Computed properties of Ca2In3GaTe8 (Pm)

Ca2In3GaTe8 was modelled from CaAl2Te4 (Cccm) by replacing 25% of the Al by Ga in an ordered pattern, then replacing Al by In.

We optimised the atoms and lattice with plane-wave r2SCAN in our DFT code, keeping the symmetry. We then ran the hybrid HSE06 (our DFT code) on the result. For comparison we relaxed it with PBEsol (our DFT code).

Computing times, on virtual CPUs of a shared AMD EPYC server
Method | k-points | One run
r2SCAN (our DFT code) | 4×4×2 | 2.1 min on 2 CPUs
PBEsol (our DFT code) | 4×4×2 | 1.7 min on 1 CPU
rSCAN (VASP) | 4×4×2 | not given
HLE17 (VASP) | 4×4×2 | not given
HSE06 (our DFT code) | 2×2×1 | 54 s on 1 CPU
DD-r2SCANH (VASP) | 2×2×1 | not given
One run is the wall time to compute the 14-atom cell from scratch, at fixed geometry with those k-points, plus any analysis of its bands, orbitals and charges, which differs between methods. One run of DD-r2SCANH (VASP) leaves out the run for its permittivity.

Spin-orbit coupling is left out of the properties listed below, though the crystal holds Te.

Property | Method and value
Band gap (eV) | r2SCAN gives 1.01, HSE06 gives 1.40, PBEsol gives 0.60
Formation energy (eV/atom) | r2SCAN gives −0.826, PBEsol gives −0.647
Volume per atom (Å³) | r2SCAN gives 34.17, PBEsol gives 32.25
Bulk modulus (GPa) | PBEsol gives 29
Harmonic-mean electron mass (m_e) | r2SCAN gives 0.290, PBEsol gives 0.254
Harmonic-mean hole mass (m_e) | r2SCAN gives 0.51

In r2SCAN the gap is indirect; the valence edge is mainly Te p; the conduction edge is mainly Te p and In s.

At 0 K, r2SCAN finds a vibration that is very soft or unstable, though PBEsol finds no imaginary vibration at the zone centre.

The crystal is monoclinic (Pm). Its primitive cell in POSCAR format:
Ca2In3GaTe8
1.0
3.5163 -5.7661 0
3.5918 5.8105 0
0 0 11.627
Ga In Ca Te
1 3 2 8
Direct
0.7416 0.2699 0
0.2687 0.7333 0
0.2691 0.7278 0.5
0.7197 0.2621 0.5
0.0053 0.0036 0.2484
0.0053 0.0036 0.7516
0.983 0.4904 0.1793
0.983 0.4904 0.8207
0.4952 0.9933 0.3119
0.4952 0.9933 0.6881
0.3153 0.1707 0
0.7278 0.8709 0
0.1521 0.2815 0.5
0.8386 0.7091 0.5